Relaxed structures: CdHgBe3Se5

One point defect at a time was put into CdHgBe3Se5: Se vacancy (site 5 of 5); Se-on-Hg antisite. The perfect cell has 50 atoms. Its lattice was held, and the atoms relaxed.

A neutral Se vacancy (site 5 of 5) in CdHgBe3Se5 (Imm2), 50-atom cell, relaxed in PBE:
49
Lattice="7.7464 0 -3.8736 3.8732 0 7.7472 -5.8098 -14.5444 -1.9368" pbc="T T T"
Se 1.942 -10.2 -3.865
Be 3.873 -8.914 -3.874
Cd -0.004 -14.443 -3.822
Se 5.789 -4.175 -3.722
Hg 2.047 -6.08 -2.136
Se -3.871 -12.66 -1.947
Se 3.871 -12.66 -1.926
Se 0 -12.626 -1.937
Be -1.943 -11.413 -1.948
Be 1.943 -11.413 -1.926
Se 0 -7.776 -1.937
Se 4.045 -7.732 -1.934
Se 3.864 -1.737 -1.926
Se 7.745 -1.736 -1.895
Hg 5.811 -5.418 -1.336
Cd 0.004 -14.443 -0.051
Cd -3.873 -14.423 0
Cd 3.904 -14.443 0.013
Se -1.942 -10.2 -0.008
Se 1.942 -10.187 0.015
Se 5.81 -10.219 0
Be 0 -8.934 0.036
Be 3.873 -8.916 0.007
Se 1.826 -4.224 -0.043
Be -0.031 -2.984 0.005
Be 3.33 -2.683 -0.014
Be 8.289 -2.683 0.014
Hg 5.809 -5.418 1.336
Se 0.001 -12.679 1.915
Be -1.935 -11.44 1.931
Be 1.937 -11.435 1.937
Be 5.808 -11.44 1.942
Se -0.165 -7.716 1.947
Se 4.038 -7.716 1.927
Se 7.575 -7.732 1.934
Hg 1.937 -6.161 1.937
Se 3.875 -1.736 1.895
Se 7.756 -1.737 1.926
Se 3.872 -12.679 1.959
Se 5.831 -4.175 3.722
Be 3.874 -8.934 3.838
Cd -0.03 -14.443 3.86
Se 1.931 -10.187 3.858
Be 0 -8.916 3.867
Se 2.047 -4.224 3.917
Be 3.905 -2.984 3.868
Be 7.746 -2.985 3.874
Se 3.873 -1.742 5.81
Hg 1.827 -6.08 6.009

A neutral Se-on-Hg antisite in CdHgBe3Se5 (Imm2), 50-atom cell, relaxed in PBE:
50
Lattice="7.7464 0 -3.8736 3.8732 0 7.7472 -5.8098 -14.5444 -1.9368" pbc="T T T"
Cd 0.014 -14.429 -3.88
Se 1.935 -10.202 -3.845
Be 3.897 -9.009 -3.8
Se 5.789 -4.068 -3.756
Hg 1.973 -5.84 -2.263
Se 7.762 -1.66 -1.955
Se -3.882 -12.614 -1.94
Se -0.001 -12.646 -1.934
Se 3.873 -12.625 -1.937
Be -1.933 -11.463 -1.922
Be 1.926 -11.459 -1.933
Se -0.021 -7.73 -1.944
Se 3.873 -7.733 -1.937
Se 3.873 -1.625 -1.937
Hg 5.773 -5.84 -1.611
Be 3.85 -9.009 -0.074
Se 1.957 -4.068 -0.118
Cd -3.889 -14.403 -0.007
Cd 0 -14.444 0
Cd 3.889 -14.403 0.007
Se -1.912 -10.205 0.011
Se 1.912 -10.205 -0.011
Se 5.812 -10.202 -0.028
Be 0 -8.923 0
Be 0 -2.887 0
Be 3.909 -2.834 -0.011
Be 7.707 -2.832 -0.006
Se 5.811 -3.975 0.178
Se 0.001 -12.646 1.934
Se 3.882 -12.614 1.94
Be -1.926 -11.459 1.933
Be 1.933 -11.463 1.922
Be 5.81 -11.426 1.937
Se 3.783 -7.915 1.933
Se 7.837 -7.915 1.941
Se 0.021 -7.73 1.944
Se 5.81 -6.638 1.937
Hg 1.794 -5.765 1.856
Se 3.846 -1.632 1.937
Se 7.774 -1.632 1.937
Se 5.808 -3.975 3.696
Be 0.023 -9.013 3.814
Cd -0.014 -14.429 3.88
Se 1.937 -10.242 3.874
Be 3.85 -9.013 3.933
Se 1.937 -4.042 3.874
Be 3.913 -2.832 3.88
Be 7.711 -2.834 3.884
Se 3.857 -1.66 5.828
Hg 2.079 -5.765 5.892
